Relaxed structures: NbS

In NbS, one Nb atom in 18 was replaced by Si or Ba. All runs used one cell of 36 atoms, in which the atoms and the lattice relaxed.

Si substituting for Nb in NbS (P3m1), 1 in 18, relaxed in r2SCAN:
36
Lattice="-4.9618 -2.8692 -6.6414 0 -5.7347 6.6398 -4.9618 2.8692 6.6414" pbc="T T T"
Nb -4.968 -2.857 -3.319
S -4.956 -6.681 -1.654
S -6.615 -3.823 -1.657
S -3.308 -3.81 -1.68
S -8.292 -0.933 -1.694
S -4.939 -0.933 -1.694
S -1.653 -0.946 -1.69
Nb -6.615 -5.731 0
Nb -3.33 -5.68 -0.01
Nb -4.945 -2.887 -0.006
Nb -1.653 -2.851 -0.012
Si -6.615 -0.496 -0.016
S -4.947 -6.684 1.641
S -6.615 -3.812 1.658
S -3.3 -3.805 1.671
S -1.653 -0.957 1.685
S -8.293 -0.935 1.669
S -4.937 -0.935 1.669
Nb -6.615 -5.724 3.288
Nb -3.286 -5.715 3.3
Nb -8.267 -2.853 3.316
Nb -4.964 -2.853 3.316
Nb -1.653 -2.859 3.323
Nb -6.615 0.02 3.319
Nb -3.3 0.012 3.323
S -6.615 -3.831 4.962
S -3.313 -3.812 4.988
S -4.961 -0.941 4.961
Nb -3.229 -5.721 6.632
Nb -0.078 -5.721 6.632
Nb -4.939 -2.811 6.631
Nb -3.324 -0.018 6.635
S -6.615 -3.825 8.277
S -3.321 -3.815 8.283
S -4.968 -0.936 8.313
Nb -4.983 -2.845 9.942

Si substituting for Nb in NbS (P3m1), 1 in 18, relaxed in PBEsol:
36
Lattice="-4.9046 -2.8323 -6.584 0 -5.6639 6.5837 -4.9046 2.8323 6.584" pbc="T T T"
Nb -4.905 -2.833 -3.298
S -3.269 -3.773 -1.667
S -8.175 -0.936 -1.665
S -4.902 -0.936 -1.665
S -1.634 -0.942 -1.669
S -4.901 -6.607 -1.641
S -6.539 -3.774 -1.641
Nb -3.291 -5.617 -0.008
Nb -4.881 -2.868 -0.008
Si -6.539 -0.112 -0.018
S -4.895 -6.61 1.63
S -6.539 -3.767 1.634
S -8.177 -0.939 1.638
S -4.901 -0.939 1.638
S -3.262 -3.768 1.661
S -1.634 -0.951 1.663
Nb -6.539 -5.661 3.26
Nb -3.26 -5.66 3.281
Nb -8.174 -2.829 3.287
Nb -4.904 -2.829 3.287
Nb -1.634 -2.83 3.296
Nb -6.539 0.004 3.294
Nb -3.268 -0.001 3.286
S -6.539 -3.79 4.931
S -3.272 -3.775 4.943
S -4.904 -0.941 4.917
Nb -3.217 -5.664 6.576
Nb -0.052 -5.664 6.576
Nb -4.882 -2.785 6.576
Nb -1.634 -2.831 6.582
Nb -6.539 0.004 6.575
Nb -3.292 -0.036 6.576
S -6.539 -3.786 8.208
S -3.278 -3.778 8.214
S -4.911 -0.936 8.245
Nb -4.913 -2.828 9.865

Si substituting for Nb in NbS (P3m1), 1 in 18, relaxed in HSE06:
36
Lattice="-4.9198 -2.8425 -6.5939 0 -5.6813 6.5923 -4.9198 2.8425 6.5939" pbc="T T T"
Nb -4.927 -2.835 -3.296
S -3.28 -3.778 -1.669
S -8.218 -0.929 -1.681
S -4.9 -0.929 -1.681
S -1.639 -0.939 -1.678
S -4.916 -6.622 -1.642
S -6.559 -3.787 -1.641
Nb -6.559 -5.679 0.001
Nb -3.303 -5.628 -0.01
Nb -4.903 -2.863 -0.007
Nb -1.639 -2.826 -0.011
Si -6.559 -0.375 -0.02
S -4.906 -6.625 1.63
S -6.559 -3.775 1.644
S -3.272 -3.771 1.661
S -1.639 -0.95 1.671
S -8.221 -0.932 1.655
S -4.898 -0.932 1.655
Nb -6.559 -5.674 3.266
Nb -3.26 -5.665 3.277
Nb -8.197 -2.831 3.293
Nb -4.922 -2.831 3.293
Nb -1.639 -2.834 3.3
Nb -6.559 0.014 3.293
Nb -3.271 0.008 3.298
S -6.559 -3.804 4.934
S -4.919 -0.935 4.925
S -3.283 -3.779 4.952
Nb -3.209 -5.673 6.584
Nb -0.07 -5.673 6.584
Nb -4.896 -2.786 6.584
Nb -3.295 -0.021 6.587
S -6.559 -3.796 8.212
S -3.292 -3.783 8.224
S -4.926 -0.929 8.255
Nb -4.939 -2.822 9.871

Ba substituting for Nb in NbS (P3m1), 1 in 18, relaxed in r2SCAN:
{"group": "R3m", "cell": {"a": 10.035, "c": 20.233}, "sites": [["Ba", "3a", 0, 0, 0.3337], ["Nb", "3a", 0, 0, 0.1649], ["Nb", "3a", 0, 0, 0.5029], ["Nb", "3a", 0, 0, 0.6663], ["Nb", "3a", 0, 0, 0.8316], ["Nb", "3a", 0, 0, 0.9999], ["Nb", "18c", 0.0065, 0.3385, 0.4999], ["Nb", "18c", 0.0148, 0.3349, 0.6668], ["S", "9b", 0.2134, 0.4268, 0.9112], ["S", "9b", 0.2141, 0.4283, 0.0904], ["S", "9b", 0.2178, 0.1089, 0.9149], ["S", "9b", 0.221, 0.1105, 0.0853], ["S", "9b", 0.2214, 0.1107, 0.7481], ["S", "9b", 0.2215, 0.443, 0.2503]]}

Ba substituting for Nb in NbS (P3m1), 1 in 18, relaxed in PBEsol:
{"group": "R3m", "cell": {"a": 9.924, "c": 20.014}, "sites": [["Ba", "3a", 0, 0, 0.3335], ["Nb", "3a", 0, 0, 0.0004], ["Nb", "3a", 0, 0, 0.1654], ["Nb", "3a", 0, 0, 0.5025], ["Nb", "3a", 0, 0, 0.6661], ["Nb", "3a", 0, 0, 0.8316], ["Nb", "18c", 0.0061, 0.3381, 0.4999], ["Nb", "18c", 0.0133, 0.3359, 0.6668], ["S", "9b", 0.2134, 0.4267, 0.9118], ["S", "9b", 0.2141, 0.4282, 0.0896], ["S", "9b", 0.2177, 0.1088, 0.9152], ["S", "9b", 0.2211, 0.1105, 0.0854], ["S", "9b", 0.2214, 0.4427, 0.2502], ["S", "9b", 0.2217, 0.1108, 0.748]]}

Ba substituting for Nb in NbS (P3m1), 1 in 18, relaxed in HSE06:
{"group": "R3m", "cell": {"a": 9.943, "c": 20.099}, "sites": [["Ba", "3a", 0, 0, 0.6671], ["Nb", "3a", 0, 0, 0.1645], ["Nb", "3a", 0, 0, 0.3331], ["Nb", "3a", 0, 0, 0.4987], ["Nb", "3a", 0, 0, 0.836], ["Nb", "3a", 0, 0, 0.9995], ["Nb", "18c", 0.0069, 0.3388, 0.8333], ["Nb", "18c", 0.0151, 0.3354, 0.0001], ["S", "9b", 0.2135, 0.4269, 0.2448], ["S", "9b", 0.2141, 0.4283, 0.4236], ["S", "9b", 0.2171, 0.1086, 0.2482], ["S", "9b", 0.2211, 0.1105, 0.419], ["S", "9b", 0.2214, 0.1107, 0.0813], ["S", "9b", 0.2214, 0.4428, 0.5833]]}
